Relaxed structures: VOCl

The amount of Se in a sheet of VOCl was varied, by putting it in place of one Cl atom in cells of 24 and 12 atoms. In each cell the atoms and the in-plane lattice relaxed.

A sheet of VOCl, spin-polarized, relaxed in PBEsol (GPAW):
6
Lattice="3.2839 0 0 0 3.8466 0 0 0 18.1567" pbc="T T F"
Cl 1.642 1.923 6.591
V 0 1.923 8.261
O 0 0 8.623
O 1.642 1.923 9.533
V 1.642 0 9.895
Cl 0 0 11.566

A sheet of VOCl, spin-polarized, relaxed in LDA (SIESTA):
6
Lattice="3.2305 0 0 0 3.8026 0 0 0 18.1567" pbc="T T F"
Cl 1.615 1.901 6.594
V 0 1.901 8.263
O 0 0 8.639
O 1.615 1.901 9.517
V 1.615 0 9.894
Cl 0 0 11.563

Se substituting for Cl in a sheet of VOCl, 12.5% Se, spin-polarized, relaxed in PBEsol (GPAW):
24
Lattice="0 -7.6746 0 6.509 3.8373 0 0 0 18.1567" pbc="T T F"
Se 1.627 -5.756 6.337
Cl 1.627 -1.919 6.63
Cl 4.899 -1.919 6.609
Cl 4.864 1.919 6.609
V 0.178 -5.756 8.167
V 3.077 -5.756 8.167
V 3.303 -1.919 8.294
V 6.461 1.919 8.294
O 0.02 -7.66 8.644
O 0.02 -3.852 8.644
O 3.235 -3.852 8.644
O 3.235 0.014 8.644
O 1.627 -1.919 9.541
O 4.919 -1.919 9.535
O 4.845 1.919 9.535
O 1.627 -5.756 9.569
V 1.627 -3.809 9.949
V 4.882 -3.837 9.87
V 1.627 -0.028 9.949
V 4.882 0 9.87
Cl 3.274 -3.795 11.595
Cl 3.274 -0.042 11.595
Cl 6.489 0.042 11.595
Cl 6.489 3.795 11.595

Se substituting for Cl in a sheet of VOCl, 12.5% Se, spin-polarized, relaxed in LDA (SIESTA):
24
Lattice="0 -7.5778 0 6.4138 3.7889 0 0 0 18.1567" pbc="T T F"
Se 1.603 -5.683 6.338
Cl 1.603 -1.894 6.63
Cl 4.818 -1.894 6.62
Cl 4.802 1.894 6.62
V 0.163 -5.683 8.176
V 3.044 -5.683 8.176
V 3.242 -1.894 8.295
V 6.378 1.894 8.295
O 0.018 -7.562 8.654
O 0.018 -3.805 8.654
O 3.189 -3.805 8.654
O 3.189 0.016 8.654
O 1.603 -1.894 9.528
O 4.843 -1.894 9.516
O 4.778 1.894 9.516
O 1.603 -5.683 9.567
V 1.603 -3.769 9.946
V 4.81 -3.789 9.872
V 1.603 -0.02 9.946
V 4.81 0 9.872
Cl 3.226 -3.747 11.588
Cl 3.226 -0.041 11.588
Cl 6.395 0.041 11.588
Cl 6.395 3.747 11.588

Se substituting for Cl in a sheet of VOCl, 25% Se, spin-polarized, relaxed in PBEsol (GPAW):
12
Lattice="-3.2338 3.8206 0 -3.2338 -3.8206 0 0 0 18.1567" pbc="T T F"
Se -1.617 -1.91 6.368
Cl -1.617 1.91 6.635
V -3.081 -1.91 8.192
V -3.387 1.91 8.192
O -3.234 0 8.668
O 0 0 8.668
O -1.617 1.91 9.54
O -1.617 -1.91 9.576
V -4.851 -0.055 9.928
V -1.617 0.055 9.928
Cl -3.234 0 11.623
Cl 0 0 11.623

Se substituting for Cl in a sheet of VOCl, 25% Se, spin-polarized, relaxed in LDA (SIESTA):
12
Lattice="-3.188 3.7673 0 -3.188 -3.7673 0 0 0 18.1567" pbc="T T F"
Se -1.594 -1.884 6.367
Cl -1.594 1.884 6.642
V -3.047 -1.884 8.2
V -3.329 1.884 8.2
O -3.188 0 8.675
O 0 0 8.675
O -1.594 1.884 9.501
O -1.594 -1.884 9.576
V -4.782 -0.046 9.933
V -1.594 0.046 9.933
Cl -3.188 0 11.62
Cl 0 0 11.62
